Relaxed structures: Au2CuIn

In Au2CuIn, one In atom in 9 was replaced by Hg or Pb. All runs used one cell of 36 atoms, in which the atoms and the lattice relaxed.

Au2CuIn (I-4m2), relaxed in r2SCAN:
{"group": "I-4m2", "cell": {"a": 4.025, "c": 8.355}, "sites": [["Au", "2a", 0, 0, 0], ["Au", "2d", 0, 0.5, 0.75], ["Cu", "2b", 0, 0, 0.5], ["In", "2c", 0, 0.5, 0.25]]}

Au2CuIn (I-4m2), relaxed in PBEsol:
{"group": "I-4m2", "cell": {"a": 4.0, "c": 8.266}, "sites": [["Au", "2a", 0, 0, 0], ["Au", "2d", 0, 0.5, 0.75], ["Cu", "2b", 0, 0, 0.5], ["In", "2c", 0, 0.5, 0.25]]}

Hg substituting for In in Au2CuIn (I-4m2), 1 in 9, relaxed in r2SCAN:
{"group": "I-4m2", "cell": {"a": 12.047, "c": 8.406}, "sites": [["Au", "2a", 0, 0, 0], ["Au", "2d", 0, 0.5, 0.75], ["Au", "8g", 0.1677, 0.1677, 0.5], ["Au", "8h", 0.1674, 0.3326, 0.25], ["Au", "8i", 0, 0.1652, 0.7469], ["Au", "8i", 0, 0.3297, 0.9977], ["Cu", "2b", 0, 0, 0.5], ["Cu", "8g", 0.1657, 0.1657, 0], ["Cu", "8i", 0, 0.3362, 0.499], ["Hg", "2c", 0, 0.5, 0.25], ["In", "8h", 0.1665, 0.3335, 0.75], ["In", "8i", 0, 0.1677, 0.2516]]}

Hg substituting for In in Au2CuIn (I-4m2), 1 in 9, relaxed in PBEsol:
{"group": "I-4m2", "cell": {"a": 11.997, "c": 8.273}, "sites": [["Au", "2a", 0, 0, 0], ["Au", "2d", 0, 0.5, 0.75], ["Au", "8g", 0.1673, 0.1673, 0.5], ["Au", "8h", 0.1673, 0.3327, 0.25], ["Au", "8i", 0, 0.1657, 0.7478], ["Au", "8i", 0, 0.3308, 0.9982], ["Cu", "2b", 0, 0, 0.5], ["Cu", "8g", 0.1661, 0.1661, 0], ["Cu", "8i", 0, 0.3359, 0.4985], ["Hg", "2c", 0, 0.5, 0.25], ["In", "8h", 0.1666, 0.3334, 0.75], ["In", "8i", 0, 0.1675, 0.2511]]}

Pb substituting for In in Au2CuIn (I-4m2), 1 in 9, relaxed in r2SCAN:
{"group": "I-4m2", "cell": {"a": 12.151, "c": 8.34}, "sites": [["Au", "2a", 0, 0, 0], ["Au", "2d", 0, 0.5, 0.75], ["Au", "8g", 0.1663, 0.1663, 0.5], ["Au", "8h", 0.1711, 0.3289, 0.25], ["Au", "8i", 0, 0.164, 0.748], ["Au", "8i", 0, 0.3276, 0.9968], ["Cu", "2b", 0, 0, 0.5], ["Cu", "8g", 0.1656, 0.1656, 0], ["Cu", "8i", 0, 0.3296, 0.5072], ["In", "8h", 0.1655, 0.3345, 0.75], ["In", "8i", 0, 0.1676, 0.2508], ["Pb", "2c", 0, 0.5, 0.25]]}

Pb substituting for In in Au2CuIn (I-4m2), 1 in 9, relaxed in PBEsol:
{"group": "I-4m2", "cell": {"a": 12.054, "c": 8.278}, "sites": [["Au", "2a", 0, 0, 0], ["Au", "2c", 0, 0.5, 0.25], ["Au", "8g", 0.1706, 0.1706, 0.5], ["Au", "8h", 0.1661, 0.3339, 0.75], ["Au", "8i", 0, 0.1714, 0.2471], ["Au", "8i", 0, 0.3355, 0.9987], ["Cu", "2d", 0, 0.5, 0.75], ["Cu", "8h", 0.166, 0.334, 0.25], ["Cu", "8i", 0, 0.1699, 0.7564], ["In", "8g", 0.1657, 0.1657, 0], ["In", "8i", 0, 0.3326, 0.5002], ["Pb", "2b", 0, 0, 0.5]]}
